Relaxed structures: NiTi

Biaxial strain was applied to NiTi in the (0001) plane. Positive strain is tensile. The atoms and the rest of the lattice relaxed, so that the only stress is the imposed one.

NiTi (P-3), -2% biaxial strain in the (0001) plane, relaxed in r2SCAN:
{"group": "P-3", "cell": {"a": 7.069, "c": 5.479}, "sites": [["Ni", "1b", 0, 0, 0.5], ["Ni", "2d", "1/3", "2/3", 0.4051], ["Ni", "6g", 0.029, 0.6895, 0.1402], ["Ti", "1a", 0, 0, 0], ["Ti", "2d", "1/3", "2/3", 0.9688], ["Ti", "6g", 0.0245, 0.6738, 0.6553]]}

NiTi (P-3), -2% biaxial strain in the (0001) plane, relaxed in PBEsol:
{"group": "P-3", "cell": {"a": 7.043, "c": 5.413}, "sites": [["Ni", "1b", 0, 0, 0.5], ["Ni", "2d", "1/3", "2/3", 0.4067], ["Ni", "6g", 0.0283, 0.6881, 0.1415], ["Ti", "1a", 0, 0, 0], ["Ti", "2d", "1/3", "2/3", 0.9632], ["Ti", "6g", 0.0228, 0.6732, 0.6543]]}

NiTi (P-3), -2% biaxial strain in the (0001) plane, relaxed in HSE06:
{"group": "P-3", "cell": {"a": 7.051, "c": 5.504}, "sites": [["Ni", "1b", 0, 0, 0.5], ["Ni", "2d", "1/3", "2/3", 0.4036], ["Ni", "6g", 0.0307, 0.6917, 0.1361], ["Ti", "1a", 0, 0, 0], ["Ti", "2d", "1/3", "2/3", 0.9755], ["Ti", "6g", 0.0238, 0.6742, 0.6565]]}

NiTi (P-3), -1% biaxial strain in the (0001) plane, relaxed in r2SCAN:
{"group": "P-3", "cell": {"a": 7.141, "c": 5.403}, "sites": [["Ni", "1b", 0, 0, 0.5], ["Ni", "2d", "1/3", "2/3", 0.4072], ["Ni", "6g", 0.029, 0.6894, 0.1395], ["Ti", "1a", 0, 0, 0], ["Ti", "2d", "1/3", "2/3", 0.9654], ["Ti", "6g", 0.0201, 0.6717, 0.6551]]}

NiTi (P-3), -1% biaxial strain in the (0001) plane, relaxed in PBEsol:
{"group": "P-3", "cell": {"a": 7.115, "c": 5.338}, "sites": [["Ni", "1b", 0, 0, 0.5], ["Ni", "2d", "1/3", "2/3", 0.4087], ["Ni", "6g", 0.0278, 0.6874, 0.1407], ["Ti", "1a", 0, 0, 0], ["Ti", "2d", "1/3", "2/3", 0.9591], ["Ti", "6g", 0.0183, 0.6712, 0.6539]]}

NiTi (P-3), -1% biaxial strain in the (0001) plane, relaxed in HSE06:
{"group": "P-3", "cell": {"a": 7.123, "c": 5.43}, "sites": [["Ni", "1b", 0, 0, 0.5], ["Ni", "2d", "1/3", "2/3", 0.4061], ["Ni", "6g", 0.0318, 0.6924, 0.1352], ["Ti", "1a", 0, 0, 0], ["Ti", "2d", "1/3", "2/3", 0.9725], ["Ti", "6g", 0.0188, 0.6719, 0.6569]]}

NiTi (P-3), +1% biaxial strain in the (0001) plane, relaxed in r2SCAN:
{"group": "P-3", "cell": {"a": 7.285, "c": 5.255}, "sites": [["Ni", "1b", 0, 0, 0.5], ["Ni", "2d", "1/3", "2/3", 0.4104], ["Ni", "6g", 0.029, 0.6888, 0.1382], ["Ti", "1a", 0, 0, 0], ["Ti", "2d", "1/3", "2/3", 0.9548], ["Ti", "6g", 0.0099, 0.6673, 0.6543]]}

NiTi (P-3), +1% biaxial strain in the (0001) plane, relaxed in PBEsol:
{"group": "P-3", "cell": {"a": 7.259, "c": 5.194}, "sites": [["Ni", "1b", 0, 0, 0.5], ["Ni", "2d", "1/3", "2/3", 0.4122], ["Ni", "6g", 0.0269, 0.6863, 0.1395], ["Ti", "1a", 0, 0, 0], ["Ti", "2d", "1/3", "2/3", 0.9499], ["Ti", "6g", 0.0094, 0.6674, 0.6532]]}

NiTi (P-3), +1% biaxial strain in the (0001) plane, relaxed in HSE06:
{"group": "P-3", "cell": {"a": 7.267, "c": 5.288}, "sites": [["Ni", "1b", 0, 0, 0.5], ["Ni", "2d", "1/3", "2/3", 0.4084], ["Ni", "6g", 0.0343, 0.6912, 0.1301], ["Ti", "1a", 0, 0, 0], ["Ti", "2d", "1/3", "2/3", 0.9573], ["Ti", "6g", 0.0032, 0.6653, 0.6564]]}

NiTi (P-3), +2% biaxial strain in the (0001) plane, relaxed in r2SCAN:
{"group": "P-3", "cell": {"a": 7.357, "c": 5.184}, "sites": [["Ni", "1b", 0, 0, 0.5], ["Ni", "2d", "1/3", "2/3", 0.411], ["Ni", "6g", 0.0291, 0.6884, 0.1374], ["Ti", "1a", 0, 0, 0], ["Ti", "2d", "1/3", "2/3", 0.9473], ["Ti", "6g", 0.0045, 0.6649, 0.6536]]}

NiTi (P-3), +2% biaxial strain in the (0001) plane, relaxed in PBEsol:
{"group": "P-3", "cell": {"a": 7.331, "c": 5.129}, "sites": [["Ni", "1b", 0, 0, 0.5], ["Ni", "2d", "1/3", "2/3", 0.4135], ["Ni", "6g", 0.0268, 0.6862, 0.1392], ["Ti", "1a", 0, 0, 0], ["Ti", "2d", "1/3", "2/3", 0.9447], ["Ti", "6g", 0.0053, 0.6656, 0.6527]]}

NiTi (P-3), +2% biaxial strain in the (0001) plane, relaxed in HSE06:
{"group": "P-3", "cell": {"a": 7.339, "c": 5.214}, "sites": [["Ni", "1b", 0, 0, 0.5], ["Ni", "2d", "1/3", "2/3", 0.4079], ["Ni", "6g", 0.0364, 0.6897, 0.1265], ["Ti", "1a", 0, 0, 0], ["Ti", "2d", "1/3", "2/3", 0.943], ["Ti", "6g", 0.0065, 0.3386, 0.345]]}

NiTi (P-3), +2% biaxial strain in the (0001) plane, other dimensions held, relaxed in r2SCAN:
{"group": "P-3", "cell": {"a": 7.357, "c": 5.328}, "sites": [["Ni", "1b", 0, 0, 0.5], ["Ni", "2d", "1/3", "2/3", 0.4094], ["Ni", "6g", 0.0304, 0.6899, 0.1367], ["Ti", "1a", 0, 0, 0], ["Ti", "2d", "1/3", "2/3", 0.9585], ["Ti", "6g", 0.0087, 0.6669, 0.6554]]}

NiTi (P-3), +2% biaxial strain in the (0001) plane, other dimensions held, relaxed in PBEsol:
{"group": "P-3", "cell": {"a": 7.331, "c": 5.264}, "sites": [["Ni", "1b", 0, 0, 0.5], ["Ni", "2d", "1/3", "2/3", 0.4124], ["Ni", "6g", 0.028, 0.6873, 0.1389], ["Ti", "1a", 0, 0, 0], ["Ti", "2d", "1/3", "2/3", 0.9543], ["Ti", "6g", 0.0086, 0.6671, 0.6543]]}

NiTi (P-3), +2% biaxial strain in the (0001) plane, other dimensions held, relaxed in HSE06:
{"group": "P-3", "cell": {"a": 7.339, "c": 5.358}, "sites": [["Ni", "1b", 0, 0, 0.5], ["Ni", "2d", "1/3", "2/3", 0.4068], ["Ni", "6g", 0.0358, 0.6906, 0.126], ["Ti", "1a", 0, 0, 0], ["Ti", "2d", "1/3", "2/3", 0.9566], ["Ti", "6g", 0.0015, 0.3361, 0.3423]]}
